Relaxed structures: IrO2

In IrO2, one Ir atom in 8 was replaced by Fe or Nb. All runs used one cell of 24 atoms, in which the atoms and the lattice relaxed.

IrO2 (Pa-3), relaxed in PBEsol (VASP):
{"group": "Pa-3", "cell": {"a": 4.877}, "sites": [["Ir", "4a", 0, 0, 0], ["O", "8c", 0.1504, 0.6504, 0.8496]]}

Fe substituting for Ir in IrO2 (Pa-3), 1 in 8, spin-polarized, relaxed in PBEsol (VASP):
{"group": "R-3", "cell": {"a": 6.848, "c": 16.764}, "sites": [["Fe", "3b", 0, 0, 0.5], ["Ir", "3a", 0, 0, 0], ["Ir", "9d", 0, 0.5, 0.5], ["Ir", "9e", 0, 0.5, 0], ["O", "6c", 0, 0, 0.1755], ["O", "6c", 0, 0, 0.3242], ["O", "18f", 0.0303, 0.7724, 0.4429], ["O", "18f", 0.0337, 0.7668, 0.9416]]}

Nb substituting for Ir in IrO2 (Pa-3), 1 in 8, relaxed in PBEsol (VASP):
{"group": "R-3", "cell": {"a": 6.984, "c": 16.684}, "sites": [["Ir", "3a", 0, 0, 0], ["Ir", "9d", 0, 0.5, 0.5], ["Ir", "9e", 0, 0.5, 0], ["Nb", "3b", 0, 0, 0.5], ["O", "6c", 0, 0, 0.1762], ["O", "6c", 0, 0, 0.3443], ["O", "18f", 0.0324, 0.7623, 0.4429], ["O", "18f", 0.0372, 0.7663, 0.9425]]}
